Relaxed structures from a DFT study of Sb on Mg's site in MgF2 (P42/mnm)

They can include metastable forms and reference structures, such as a clean host or a free molecule. Learned potentials proposed many of the starting structures, and made any amorphous part.

A periodic cell (F52Mg25Sb, charge +3), relaxed in r2SCAN:
78
Lattice="9.2388 0 -3.0447 0 4.6194 -9.1341 4.6194 9.2388 0" pbc="T T T"
F 8.356 5.498 -10.741
F 10.2 8.268 -10.669
F 10.158 12.93 -10.668
Mg 6.789 7.059 -10.642
F 8.393 10.052 -10.62
Mg 11.427 11.445 -10.552
F 6.048 6.012 -9.165
F 10.619 5.986 -9.202
F 7.876 7.754 -9.165
Mg 4.593 9.284 -9.152
F 7.807 12.478 -9.153
F 12.466 12.498 -9.194
Mg 4.651 4.62 -9.14
F 1.345 5.954 -9.14
F 3.205 7.829 -9.148
Mg 9.294 9.124 -9.104
F 10.623 10.588 -9.051
F 5.996 10.72 -9.144
Mg 9.241 4.616 -8.909
F 3.686 5.539 -7.659
F 5.53 8.356 -7.677
F 12.972 10.21 -7.686
F 5.51 12.977 -7.702
F 5.519 3.703 -7.609
Mg 6.92 6.939 -7.595
F 10.176 8.274 -7.573
F 8.382 10.056 -7.62
F 3.689 10.193 -7.645
Mg 7.089 11.431 -7.626
Mg 11.536 11.56 -7.581
F 8.288 5.502 -7.53
Mg 2.451 7.023 -7.53
Mg 4.658 9.277 -6.161
F 6.022 10.693 -6.152
F 3.183 3.253 -6.138
Mg 4.596 4.657 -6.114
F 5.997 6.038 -6.097
F 10.614 5.965 -6.149
F 7.866 7.819 -6.081
Mg 9.267 9.2 -6.064
F 7.84 3.166 -6.026
Mg 9.205 4.581 -6.017
F 3.25 7.893 -6.029
F 10.679 10.605 -6.04
Mg 2.328 2.296 -4.597
Mg 6.773 2.427 -4.553
F 5.481 3.802 -4.558
F 3.687 5.583 -4.605
Mg 11.412 6.834 -4.648
Mg 2.312 6.929 -4.567
Mg 6.942 6.919 -4.583
F 5.576 8.355 -4.649
F 8.344 10.154 -4.57
F 8.351 0.882 -4.477
F 0.891 3.646 -4.491
F 10.174 3.665 -4.533
F 8.333 5.501 -4.501
F 10.177 8.318 -4.519
Mg 4.624 9.239 -3.268
F 3.24 3.269 -3.128
Mg 4.569 4.734 -3.074
F 1.398 1.359 -2.985
F 6.057 1.379 -3.024
F 7.868 3.136 -3.033
Mg 9.27 4.574 -3.026
F 10.657 6.028 -3.031
F 5.986 6.104 -3.013
F 7.815 7.846 -3.013
F 3.244 7.871 -2.977
F 12.517 7.904 -3.038
Mg 9.212 9.237 -3.038
Mg 2.437 2.413 -1.627
F 5.469 3.806 -1.558
F 3.706 0.929 -1.51
F 3.663 5.589 -1.509
Mg 7.073 6.799 -1.536
F 5.506 8.36 -1.436
Sb 4.623 9.235 -0.004

A periodic cell (F52Mg25Sb, charge +1), relaxed in r2SCAN:
78
Lattice="9.2388 0 -3.0447 0 4.6194 -9.1341 4.6194 9.2388 0" pbc="T T T"
F 10.18 8.319 -10.656
F 8.324 5.529 -10.575
Mg 6.878 6.963 -10.649
F 8.343 10.087 -10.629
Mg 11.452 11.476 -10.614
F 10.107 12.918 -10.641
F 10.635 6.038 -9.153
Mg 4.627 9.291 -9.159
F 12.425 12.476 -9.157
Mg 4.612 4.634 -9.137
F 6.008 6.026 -9.142
F 1.481 6.145 -9.141
F 7.847 7.805 -9.145
F 3.265 7.877 -9.145
Mg 9.263 9.169 -9.121
F 10.613 10.605 -9.096
F 5.971 10.76 -9.144
F 7.758 12.517 -9.144
Sb 4.727 13.742 -9.141
Mg 9.227 4.631 -8.989
F 5.548 8.369 -7.662
F 12.956 10.188 -7.686
F 5.507 3.706 -7.628
F 3.702 5.539 -7.616
F 8.298 5.524 -7.552
Mg 6.916 6.938 -7.611
Mg 2.397 7.004 -7.577
F 10.159 8.301 -7.596
F 8.346 10.103 -7.636
F 3.703 10.177 -7.631
Mg 7.017 11.495 -7.584
Mg 11.531 11.559 -7.614
F 0.99 3.647 -7.332
F 3.278 3.189 -6.079
F 7.825 3.203 -6.086
Mg 4.626 4.627 -6.097
Mg 9.221 4.591 -6.053
F 6.01 6.026 -6.105
F 10.621 5.983 -6.134
F 7.848 7.832 -6.102
F 3.248 7.874 -6.064
Mg 9.244 9.224 -6.087
Mg 4.649 9.261 -6.141
F 6.073 10.607 -6.089
F 10.636 10.63 -6.095
F 12.947 10.15 -4.667
Mg 2.332 2.303 -4.571
Mg 6.877 2.33 -4.58
F 5.534 3.73 -4.567
F 10.17 3.702 -4.562
F 3.715 5.548 -4.588
F 8.323 5.493 -4.55
Mg 2.319 6.928 -4.572
Mg 6.946 6.919 -4.592
Mg 11.457 6.859 -4.615
F 5.55 8.325 -4.64
F 10.15 8.314 -4.577
F 8.348 10.143 -4.56
F 0.908 3.682 -4.511
Mg 4.617 9.251 -3.203
F 3.256 3.249 -3.085
Mg 4.624 4.663 -3.07
F 6.064 5.99 -3.07
F 7.9 7.79 -3.075
Mg 9.243 9.223 -3.051
F 1.412 1.41 -3.034
F 6.06 1.36 -3.04
F 7.868 3.143 -3.047
Mg 9.232 4.573 -3.04
F 10.603 5.976 -3.047
F 3.209 7.845 -3.034
F 12.3 7.779 -3.042
F 5.62 8.264 -1.815
Mg 2.394 2.387 -1.573
Mg 7.014 6.869 -1.571
F 3.718 0.925 -1.537
F 5.536 3.76 -1.539
F 3.703 5.562 -1.543

A periodic cell (F52Mg25Sb, charge -1), relaxed in r2SCAN:
78
Lattice="9.2388 0 -3.0447 0 4.6194 -9.1341 4.6194 9.2388 0" pbc="T T T"
F 10.123 12.922 -10.658
Mg 6.882 6.953 -10.637
F 10.156 8.309 -10.627
F 8.35 10.132 -10.638
Mg 11.496 11.471 -10.574
F 8.264 5.612 -10.353
F 1.5 6.233 -9.198
F 3.249 7.896 -9.163
Mg 4.617 9.277 -9.152
F 6.036 10.63 -9.151
Mg 4.604 4.617 -9.14
F 5.976 6.036 -9.115
F 10.672 5.995 -9.133
F 7.788 7.894 -9.127
Mg 9.249 9.204 -9.118
F 10.628 10.592 -9.081
F 7.828 12.448 -9.144
F 12.332 12.513 -9.095
Mg 9.252 4.569 -9.005
F 12.981 10.166 -7.821
F 5.465 3.678 -7.666
F 5.509 8.282 -7.678
F 3.714 5.528 -7.604
F 8.386 5.629 -7.587
Mg 6.933 6.931 -7.615
Mg 2.364 6.951 -7.61
F 10.137 8.3 -7.593
F 3.717 10.118 -7.6
F 8.363 10.126 -7.65
Mg 6.968 11.493 -7.589
Mg 11.574 11.563 -7.55
F 5.594 12.406 -6.72
F 3.366 3.139 -6.07
F 7.532 3.61 -6.15
Mg 4.67 4.589 -6.099
F 6.025 6.025 -6.098
F 10.628 6.018 -6.096
F 3.229 7.833 -6.093
F 7.836 7.839 -6.078
Mg 4.684 9.185 -6.143
Mg 9.214 9.258 -6.078
F 10.566 10.676 -6.103
Mg 9.164 4.666 -6.031
F 6.297 10.266 -6.044
F 8.398 1.549 -5.431
Mg 2.29 2.304 -4.643
Mg 6.927 2.35 -4.589
F 10.144 3.747 -4.574
F 3.728 5.55 -4.59
Mg 2.315 6.927 -4.569
Mg 6.925 6.934 -4.56
Mg 11.486 6.89 -4.579
F 5.467 8.232 -4.586
F 10.142 8.315 -4.566
F 5.522 3.724 -4.52
F 8.343 5.575 -4.498
F 8.406 10.175 -4.533
F 0.858 3.674 -4.34
Mg 4.61 9.306 -3.165
F 1.571 1.316 -3.108
F 3.231 3.266 -3.102
Mg 4.614 4.646 -3.063
F 7.876 7.827 -3.055
F 6.025 1.415 -3.035
F 7.822 3.229 -3.016
Mg 9.235 4.578 -3.023
F 6.064 5.973 -3.047
F 10.6 5.954 -3.015
F 12.347 7.598 -2.995
F 3.183 7.872 -3.042
Mg 9.249 9.247 -3.042
Sb 13.828 9.237 -3.044
F 5.581 8.259 -1.808
Mg 2.35 2.379 -1.615
F 3.7 5.543 -1.556
F 3.739 0.94 -1.521
F 5.506 3.73 -1.535
Mg 6.966 6.909 -1.537

A periodic cell (F52Mg25Sb, charge -3), relaxed in r2SCAN:
78
Lattice="9.2388 0 -3.0447 0 4.6194 -9.1341 4.6194 9.2388 0" pbc="T T T"
Mg 6.84 6.984 -10.623
F 10.14 8.42 -10.627
F 8.273 10.125 -10.633
Mg 11.526 11.542 -10.563
F 10.133 12.993 -10.562
F 8.108 5.577 -10.463
Mg 9.239 4.626 -9.195
Mg 4.52 4.66 -9.112
F 5.887 6.106 -9.097
F 1.457 6.218 -9.129
F 10.477 6.231 -9.104
F 3.302 7.859 -9.095
F 7.781 7.885 -9.092
Mg 9.186 9.266 -9.107
Mg 4.59 9.39 -9.131
F 10.579 10.665 -9.072
F 7.84 12.425 -9.113
F 12.443 12.448 -8.954
F 6.355 10.35 -8.827
F 5.471 3.741 -7.63
F 8.276 5.574 -7.636
Mg 6.873 6.943 -7.598
Mg 2.272 6.955 -7.615
Mg 11.484 6.962 -7.626
F 10.15 8.411 -7.585
F 12.888 10.123 -7.612
F 3.697 5.551 -7.54
F 5.474 8.302 -7.549
F 3.61 10.036 -7.529
F 8.419 10.181 -7.537
Mg 11.505 11.545 -7.532
Mg 7.021 11.585 -7.51
F 1.569 3.925 -6.937
F 7.626 3.459 -6.129
Mg 4.617 4.614 -6.061
Mg 9.164 4.658 -6.107
F 5.994 6.035 -6.061
F 10.47 6.135 -6.149
F 3.207 7.819 -6.07
F 7.825 7.845 -6.102
Mg 4.602 9.229 -6.045
Mg 9.214 9.265 -6.044
F 6.022 10.627 -6.047
F 10.542 10.717 -6.029
F 3.525 2.997 -5.936
F 8.327 1.394 -4.987
Mg 2.3 2.332 -4.564
F 10.085 3.766 -4.587
F 3.592 5.49 -4.593
F 8.284 5.524 -4.583
Mg 11.475 6.908 -4.596
F 5.528 8.338 -4.597
F 10.114 8.348 -4.608
Mg 6.877 2.426 -4.541
F 0.909 3.773 -4.477
F 5.518 3.805 -4.496
Mg 6.936 6.976 -4.528
F 8.24 10.035 -4.503
F 1.365 1.534 -3.106
F 3.303 3.117 -3.086
F 6.03 5.96 -3.135
F 8.088 7.627 -3.094
F 3.237 7.773 -3.135
F 5.949 1.458 -3.041
F 7.769 3.284 -2.98
Mg 9.197 4.639 -3.04
Mg 4.513 4.677 -3.015
F 10.538 6.054 -2.993
Sb 13.293 8.367 -3.016
Mg 9.234 9.192 -3.011
Mg 4.619 9.288 -2.904
F 6.105 8.491 -2.06
F 3.162 5.149 -1.674
F 3.707 0.931 -1.532
Mg 2.27 2.347 -1.524
F 5.488 3.822 -1.506
Mg 6.801 6.853 -1.453
F 4.803 6.556 -1.066

A periodic cell (F52Mg25Sb, charge -2, atomic moments summing to 0.5 μB), relaxed in r2SCAN:
78
Lattice="9.2388 0 -3.0447 0 4.6194 -9.1341 4.6194 9.2388 0" pbc="T T T"
Mg 6.845 6.991 -10.608
F 10.136 8.4 -10.609
F 8.301 10.15 -10.648
Mg 11.495 11.582 -10.603
F 10.094 12.982 -10.558
F 8.13 5.595 -10.398
Mg 4.606 9.404 -9.158
Mg 4.512 4.672 -9.104
Mg 9.228 4.654 -9.096
F 5.884 6.108 -9.087
F 10.575 6.122 -9.107
F 1.452 6.219 -9.128
F 3.298 7.898 -9.092
F 7.792 7.888 -9.084
Mg 9.191 9.269 -9.105
F 10.597 10.668 -9.101
F 7.81 12.45 -9.093
F 12.43 12.463 -9.011
F 6.397 10.321 -8.899
F 12.907 10.144 -7.659
F 5.485 3.746 -7.625
F 8.281 5.577 -7.589
Mg 2.283 6.969 -7.621
Mg 6.875 6.958 -7.59
Mg 11.525 6.964 -7.618
F 5.468 8.317 -7.586
F 10.161 8.378 -7.593
F 3.682 10.172 -7.571
Mg 11.51 11.554 -7.554
F 3.663 5.535 -7.538
F 8.446 10.171 -7.525
Mg 7.041 11.515 -7.518
F 1.191 3.639 -7.107
F 7.701 3.384 -6.114
Mg 4.625 4.636 -6.073
Mg 9.184 4.656 -6.08
F 5.998 6.042 -6.056
F 10.51 6.118 -6.131
F 7.828 7.841 -6.077
F 3.2 7.857 -6.083
Mg 4.611 9.244 -6.095
F 10.531 10.726 -6.056
F 3.401 3.117 -5.988
Mg 9.244 9.233 -6.037
F 6.089 10.546 -6.032
F 8.23 1.174 -4.965
Mg 2.301 2.325 -4.57
Mg 6.886 2.391 -4.554
F 10.114 3.775 -4.577
F 3.642 5.519 -4.584
F 8.278 5.514 -4.555
Mg 11.488 6.858 -4.578
F 5.505 8.326 -4.613
F 10.147 8.328 -4.577
F 0.927 3.787 -4.486
F 5.53 3.782 -4.53
Mg 6.918 6.96 -4.515
F 8.291 10.08 -4.514
F 1.344 1.551 -3.099
F 3.299 3.112 -3.089
Mg 4.538 4.629 -3.05
F 5.985 5.982 -3.064
F 8.026 7.668 -3.072
F 3.238 7.793 -3.063
F 5.992 1.422 -3.028
F 7.793 3.246 -2.997
Mg 9.206 4.618 -3.025
F 10.579 6.027 -2.998
Sb 13.239 8.568 -3.019
Mg 9.228 9.201 -3.01
Mg 4.647 9.302 -3.048
F 5.987 8.506 -1.999
F 3.268 5.178 -1.684
F 3.7 0.939 -1.534
Mg 2.286 2.352 -1.514
F 5.503 3.812 -1.521
Mg 6.81 6.892 -1.449
F 4.715 6.745 -0.857

A periodic cell (F52Mg25Sb, atomic moments summing to 0.6 μB), relaxed in r2SCAN:
78
Lattice="9.2388 0 -3.0447 0 4.6194 -9.1341 4.6194 9.2388 0" pbc="T T T"
Mg 6.891 6.94 -10.618
F 10.153 8.305 -10.636
F 8.339 10.12 -10.64
Mg 11.468 11.486 -10.613
F 10.131 12.934 -10.627
F 8.196 5.59 -10.184
F 1.605 6.108 -9.151
Mg 4.647 9.279 -9.165
Mg 4.603 4.641 -9.133
F 10.656 6.039 -9.117
F 5.917 6.088 -9.091
F 3.27 7.888 -9.142
F 7.78 7.897 -9.098
Mg 9.225 9.206 -9.115
F 10.605 10.605 -9.106
F 6.025 10.685 -9.15
F 12.434 12.429 -9.116
F 7.816 12.486 -9.143
Sb 4.635 13.827 -9.14
Mg 9.222 4.626 -8.925
F 12.944 10.171 -7.721
F 5.521 3.717 -7.631
F 3.706 5.532 -7.587
Mg 6.912 6.939 -7.6
Mg 2.383 6.99 -7.575
F 10.144 8.312 -7.605
F 5.534 8.362 -7.642
F 8.331 10.148 -7.614
F 3.705 10.172 -7.645
Mg 6.964 11.549 -7.603
Mg 11.524 11.547 -7.608
F 8.304 5.537 -7.479
F 0.974 3.696 -7.245
Mg 4.641 9.269 -6.159
F 3.284 3.191 -6.076
F 7.81 3.229 -6.096
Mg 4.641 4.615 -6.091
F 6.016 6.017 -6.09
F 10.632 5.979 -6.115
F 7.85 7.839 -6.095
F 3.242 7.875 -6.074
Mg 9.233 9.236 -6.095
F 6.068 10.618 -6.09
F 10.594 10.655 -6.11
Mg 9.232 4.584 -6.026
F 12.908 10.155 -4.92
F 5.562 8.316 -4.703
Mg 2.346 2.307 -4.579
Mg 6.912 2.296 -4.584
F 5.546 3.705 -4.572
F 3.726 5.538 -4.583
Mg 2.317 6.928 -4.572
Mg 6.957 6.916 -4.585
Mg 11.487 6.865 -4.61
F 10.16 8.317 -4.601
F 8.352 10.136 -4.555
F 0.927 3.687 -4.469
F 10.168 3.684 -4.541
F 8.334 5.489 -4.544
Mg 4.64 9.236 -3.26
F 1.432 1.428 -3.073
F 3.27 3.248 -3.084
Mg 4.649 4.646 -3.072
F 6.088 5.96 -3.085
F 3.214 7.814 -3.071
F 7.953 7.766 -3.094
Mg 9.271 9.212 -3.055
F 6.057 1.366 -3.042
F 7.851 3.16 -3.037
Mg 9.222 4.573 -3.022
F 10.599 5.96 -3.046
F 12.268 7.739 -3.042
F 5.679 8.278 -2.004
F 3.737 0.918 -1.56
Mg 2.403 2.369 -1.58
F 3.718 5.547 -1.552
Mg 6.98 6.913 -1.569
F 5.532 3.733 -1.547

A periodic cell (F52Mg25Sb, charge +2, atomic moments summing to 0.9 μB), relaxed in r2SCAN:
78
Lattice="9.2388 0 -3.0447 0 4.6194 -9.1341 4.6194 9.2388 0" pbc="T T T"
F 10.184 8.293 -10.659
F 10.143 12.927 -10.657
F 8.329 5.522 -10.607
Mg 6.837 7.009 -10.638
F 8.358 10.081 -10.63
Mg 11.453 11.466 -10.586
F 10.633 6.007 -9.172
F 12.451 12.478 -9.167
Mg 4.635 4.625 -9.136
F 1.433 6.035 -9.139
F 6.025 6.022 -9.145
F 3.23 7.849 -9.143
F 7.854 7.794 -9.146
Mg 9.27 9.161 -9.112
Mg 4.611 9.277 -9.148
F 10.619 10.602 -9.08
F 5.985 10.726 -9.14
F 7.791 12.494 -9.145
Mg 9.239 4.617 -8.958
F 5.536 8.358 -7.656
F 12.963 10.191 -7.669
F 0.913 3.711 -7.562
F 5.515 3.705 -7.614
F 3.699 5.541 -7.634
Mg 6.92 6.938 -7.598
Mg 2.416 7.006 -7.555
F 10.164 8.292 -7.587
F 8.356 10.094 -7.622
F 3.694 10.175 -7.633
Mg 7.035 11.476 -7.608
Mg 11.536 11.559 -7.599
F 8.301 5.516 -7.549
F 3.212 3.235 -6.109
F 7.83 3.195 -6.059
Mg 4.609 4.643 -6.101
F 6.007 6.03 -6.094
F 10.618 5.98 -6.131
F 7.856 7.827 -6.084
Mg 9.254 9.214 -6.077
Mg 4.648 9.266 -6.14
F 10.651 10.623 -6.07
F 6.033 10.663 -6.119
Mg 9.215 4.591 -6.039
F 3.245 7.878 -6.047
Mg 2.328 2.298 -4.58
Mg 6.828 2.381 -4.57
F 5.507 3.764 -4.556
F 3.699 5.565 -4.591
Mg 2.312 6.928 -4.567
Mg 6.942 6.92 -4.58
Mg 11.448 6.852 -4.623
F 5.561 8.342 -4.628
F 12.948 10.148 -4.616
F 8.348 10.152 -4.564
F 0.901 3.666 -4.508
F 10.169 3.683 -4.545
F 8.326 5.5 -4.522
F 10.164 8.316 -4.543
Mg 4.624 9.241 -3.218
F 3.244 3.255 -3.098
Mg 4.592 4.697 -3.066
F 1.412 1.38 -3.012
F 6.072 1.363 -3.032
F 7.879 3.131 -3.038
Mg 9.252 4.58 -3.03
F 10.633 6.009 -3.036
F 6.009 6.062 -3.032
F 7.838 7.835 -3.033
F 12.429 7.822 -3.038
F 3.23 7.851 -3.008
Mg 9.228 9.233 -3.042
Mg 2.409 2.391 -1.592
F 5.535 8.334 -1.571
F 3.72 0.93 -1.521
F 5.505 3.776 -1.548
F 3.679 5.564 -1.519
Mg 7.026 6.848 -1.54
Sb 4.621 9.237 -0.005

A periodic cell (F52Mg25Sb, charge -5), relaxed in r2SCAN:
78
Lattice="9.2388 0 -3.0447 0 4.6194 -9.1341 4.6194 9.2388 0" pbc="T T T"
Mg 6.891 6.991 -10.698
F 10.244 8.438 -10.653
Mg 11.654 11.581 -10.693
F 8.4 10.176 -10.635
F 9.851 12.585 -10.444
F 8.658 6.52 -10.056
Mg 9.084 4.759 -9.47
Mg 4.58 4.61 -9.161
F 6.003 6.036 -9.101
F 1.545 6.068 -9.136
F 3.228 7.915 -9.138
Mg 9.252 9.238 -9.119
F 3.768 11.196 -9.124
F 7.744 12.51 -9.057
F 12.433 12.47 -9.053
Mg 4.513 9.429 -9.048
F 6.186 10.566 -9.037
F 10.659 10.591 -9.04
F 7.626 8.244 -8.885
F 5.435 3.673 -7.66
F 3.746 5.569 -7.638
F 8.377 5.625 -7.648
Mg 2.277 6.925 -7.618
Mg 6.912 6.986 -7.639
F 10.138 8.242 -7.649
Mg 11.571 11.541 -7.589
F 5.408 8.298 -7.544
F 12.967 10.1 -7.538
F 8.464 10.244 -7.541
Mg 6.957 11.528 -7.548
F 0.999 3.548 -7.281
F 3.556 9.959 -7.222
F 7.604 3.559 -6.287
Mg 4.613 4.648 -6.151
Mg 9.241 4.577 -6.173
F 1.576 5.854 -6.072
F 10.661 5.918 -6.149
F 6.013 6.059 -6.142
F 7.724 7.905 -6.105
Mg 9.275 9.185 -6.098
F 10.668 10.623 -6.098
F 3.304 3.153 -6.017
F 3.227 7.714 -6.029
F 6.119 10.458 -6.046
Mg 4.632 9.118 -5.927
F 8.708 1.83 -5.171
F 5.67 3.855 -4.806
F 9.906 7.945 -4.803
Mg 2.313 2.213 -4.563
F 10.216 3.787 -4.573
F 3.786 5.453 -4.581
F 8.366 5.543 -4.635
Mg 6.933 6.886 -4.551
F 8.424 10.073 -4.562
Mg 6.96 2.339 -4.517
F 0.879 3.555 -4.515
Mg 2.338 6.792 -4.549
Mg 11.703 6.903 -4.538
F 5.515 8.205 -4.497
F 3.127 3.162 -3.091
Mg 4.782 4.301 -3.065
Mg 9.281 4.657 -3.072
F 6.141 5.84 -3.056
F 3.206 7.805 -3.138
F 7.894 7.752 -3.062
Mg 9.412 9.056 -3.055
F 6.223 10.411 -3.085
F 5.481 2.379 -3.03
F 7.783 3.469 -3.037
F 10.616 6.016 -3.049
Sb 12.167 9.274 -3.042
Mg 4.513 9.309 -2.708
F 3.641 5.314 -1.902
F 5.618 8.143 -1.737
F 3.776 0.876 -1.564
Mg 2.283 2.26 -1.543
Mg 6.95 6.88 -1.488
F 5.594 3.884 -1.244

A periodic cell (F52Mg25Sb, charge -4, atomic moments summing to 0.5 μB), relaxed in r2SCAN:
78
Lattice="9.2388 0 -3.0447 0 4.6194 -9.1341 4.6194 9.2388 0" pbc="T T T"
Mg 6.82 7.015 -10.603
F 10.104 8.396 -10.627
F 8.259 10.132 -10.608
Mg 11.529 11.584 -10.579
F 10.087 12.978 -10.514
F 8.266 5.923 -10.281
Mg 9.207 4.627 -9.285
F 1.492 6.168 -9.152
Mg 4.517 9.439 -9.152
Mg 4.488 4.663 -9.094
F 5.883 6.078 -9.084
F 10.541 6.192 -9.071
Mg 9.183 9.274 -9.106
F 10.586 10.671 -9.069
F 7.83 12.416 -9.124
F 3.296 7.844 -9.035
F 7.687 8.024 -9.04
F 7.808 3.222 -8.922
F 6.236 10.43 -8.798
F 5.455 3.726 -7.606
F 8.286 5.584 -7.622
Mg 2.243 6.93 -7.605
Mg 6.869 6.949 -7.619
Mg 11.502 6.969 -7.622
F 10.14 8.416 -7.597
F 12.902 10.123 -7.587
F 3.695 5.546 -7.509
F 5.459 8.312 -7.543
F 3.579 10.041 -7.482
F 8.41 10.211 -7.542
Mg 11.518 11.543 -7.517
Mg 7.003 11.603 -7.516
F 1.544 3.94 -7.013
F 10.507 6.127 -6.159
F 7.616 3.467 -6.105
Mg 9.193 4.642 -6.143
F 6.019 6.036 -6.084
F 3.199 7.828 -6.072
F 7.83 7.883 -6.144
Mg 9.22 9.281 -6.054
Mg 4.628 4.623 -6.026
Mg 4.601 9.232 -6.032
F 6.028 10.632 -6.032
F 10.541 10.725 -6.028
F 3.496 3.02 -5.937
F 8.31 1.377 -4.965
F 8.393 5.581 -4.656
F 10.021 3.71 -4.579
Mg 11.487 6.88 -4.555
Mg 7.009 7.015 -4.576
F 5.546 8.325 -4.611
F 10.13 8.351 -4.639
Mg 2.305 2.328 -4.544
Mg 6.867 2.425 -4.516
F 0.908 3.752 -4.516
F 5.472 3.757 -4.478
F 3.647 5.527 -4.549
F 8.267 10.055 -4.497
F 6.284 5.821 -3.324
F 3.22 7.801 -3.159
F 1.374 1.524 -3.072
F 3.303 3.155 -3.089
Mg 9.16 4.655 -3.051
F 8.151 7.638 -3.129
F 5.964 1.451 -3.022
F 7.726 3.33 -2.985
Sb 13.188 8.346 -3.004
Mg 9.281 9.187 -3.002
Mg 4.558 4.769 -2.928
F 10.477 6.053 -2.933
Mg 4.611 9.241 -2.816
F 6.148 8.444 -2.103
F 2.985 5.047 -1.578
F 3.721 0.952 -1.539
Mg 2.298 2.395 -1.511
F 5.411 3.703 -1.468
F 4.937 6.14 -1.529
Mg 6.769 6.805 -1.482

A periodic cell (F52Mg25Sb, charge +2, atomic moments summing to 0.9 μB), relaxed in r2SCAN:
78
Lattice="9.2388 0 -3.0447 0 4.6194 -9.1341 4.6194 9.2388 0" pbc="T T T"
F 10.176 12.934 -10.65
Mg 6.85 7.017 -10.615
F 10.202 8.288 -10.646
F 8.371 10.08 -10.633
Mg 11.482 11.468 -10.583
F 8.315 5.544 -10.507
F 10.66 5.997 -9.164
F 12.485 12.462 -9.156
Mg 4.657 4.626 -9.128
F 1.47 6.016 -9.132
F 6.029 6.036 -9.127
F 3.25 7.847 -9.135
F 7.859 7.817 -9.128
Mg 9.282 9.172 -9.103
Mg 4.634 9.272 -9.139
F 10.636 10.607 -9.078
F 6.017 10.704 -9.133
F 7.831 12.484 -9.141
Mg 9.271 4.603 -8.951
F 12.98 10.184 -7.657
F 0.899 3.744 -7.641
F 5.537 3.708 -7.606
F 3.722 5.54 -7.625
Mg 6.941 6.938 -7.584
F 10.183 8.297 -7.583
F 5.554 8.358 -7.64
F 8.369 10.103 -7.608
F 3.712 10.168 -7.627
Mg 7.044 11.488 -7.611
Mg 11.555 11.557 -7.593
F 8.328 5.518 -7.546
Mg 2.44 7.001 -7.547
F 3.217 3.246 -6.109
F 7.838 3.214 -6.06
Mg 4.628 4.645 -6.094
F 6.029 6.028 -6.081
F 10.636 5.984 -6.117
F 7.882 7.824 -6.07
Mg 9.272 9.217 -6.072
Mg 4.665 9.27 -6.13
F 10.653 10.637 -6.069
F 6.038 10.683 -6.118
Mg 9.232 4.596 -6.028
F 3.264 7.877 -6.038
F 12.942 10.171 -4.697
Mg 2.35 2.298 -4.574
Mg 6.843 2.39 -4.574
F 3.715 5.566 -4.584
Mg 2.327 6.928 -4.56
Mg 6.964 6.918 -4.569
Mg 11.475 6.854 -4.612
F 5.591 8.346 -4.626
F 8.371 10.155 -4.557
F 0.924 3.664 -4.491
F 10.186 3.676 -4.537
F 5.526 3.771 -4.542
F 8.341 5.493 -4.503
F 10.189 8.319 -4.538
Mg 4.655 9.229 -3.209
F 3.265 3.254 -3.091
Mg 4.604 4.705 -3.058
Sb 9.181 0.083 -3.037
F 1.445 1.369 -3.005
F 6.116 1.353 -3.026
F 7.918 3.1 -3.028
Mg 9.278 4.576 -3.018
F 10.653 6.01 -3.028
F 6.011 6.088 -3.015
F 3.259 7.84 -3.002
F 7.847 7.844 -3.016
F 12.471 7.819 -3.032
Mg 9.253 9.231 -3.035
Mg 2.434 2.387 -1.584
F 5.523 3.78 -1.551
F 3.751 0.932 -1.519
F 3.696 5.559 -1.506
Mg 7.038 6.854 -1.521
F 5.518 8.364 -1.479

A periodic cell (F52Mg25Sb, charge +1), relaxed in r2SCAN:
78
Lattice="9.2388 0 -3.0447 0 4.6194 -9.1341 4.6194 9.2388 0" pbc="T T T"
Mg 6.858 6.979 -10.627
F 10.158 8.293 -10.646
F 8.348 10.101 -10.634
Mg 11.456 11.468 -10.608
F 10.113 12.912 -10.64
F 8.293 5.581 -10.461
F 10.657 6.014 -9.151
F 12.426 12.472 -9.152
Sb 0.002 4.62 -9.133
Mg 4.615 4.634 -9.133
F 5.998 6.035 -9.122
F 1.544 6.105 -9.138
F 7.81 7.848 -9.126
F 3.254 7.894 -9.138
Mg 9.25 9.179 -9.114
Mg 4.631 9.29 -9.148
F 10.619 10.592 -9.093
F 5.998 10.723 -9.139
F 7.769 12.519 -9.142
Mg 9.238 4.618 -8.98
F 12.966 10.193 -7.677
F 5.499 3.698 -7.624
F 3.722 5.555 -7.609
Mg 6.916 6.938 -7.598
Mg 2.405 7.006 -7.57
F 10.141 8.292 -7.593
F 5.534 8.355 -7.645
F 8.349 10.124 -7.624
F 3.708 10.178 -7.623
Mg 7.005 11.511 -7.592
Mg 11.53 11.556 -7.612
F 8.317 5.538 -7.547
F 0.944 3.659 -7.42
F 3.242 3.22 -6.081
F 7.792 3.239 -6.09
Mg 4.623 4.631 -6.094
F 6.024 6.014 -6.09
F 10.629 5.97 -6.125
F 7.84 7.843 -6.087
F 3.234 7.887 -6.052
Mg 9.24 9.227 -6.084
Mg 4.647 9.264 -6.134
F 6.069 10.619 -6.089
F 10.62 10.638 -6.098
Mg 9.216 4.593 -6.045
F 12.92 10.201 -4.76
Mg 2.333 2.302 -4.567
Mg 6.856 2.348 -4.587
F 5.513 3.733 -4.554
F 10.152 3.677 -4.554
F 3.721 5.566 -4.585
Mg 2.312 6.929 -4.566
Mg 6.947 6.919 -4.58
Mg 11.458 6.851 -4.608
F 5.547 8.319 -4.633
F 10.142 8.303 -4.569
F 8.364 10.16 -4.554
F 0.896 3.664 -4.501
F 8.33 5.502 -4.534
Mg 4.626 9.239 -3.199
F 3.243 3.265 -3.085
Mg 4.612 4.679 -3.064
F 6.053 6.01 -3.053
F 7.865 7.823 -3.056
F 6.096 1.337 -3.037
F 1.438 1.386 -3.027
F 7.865 3.133 -3.039
Mg 9.232 4.567 -3.03
F 10.609 5.962 -3.04
F 3.206 7.843 -3.027
F 12.32 7.751 -3.039
Mg 9.247 9.223 -3.045
F 5.57 8.279 -1.714
Mg 2.407 2.389 -1.57
Mg 7.004 6.88 -1.55
F 3.751 0.946 -1.538
F 5.514 3.757 -1.545
F 3.704 5.564 -1.532
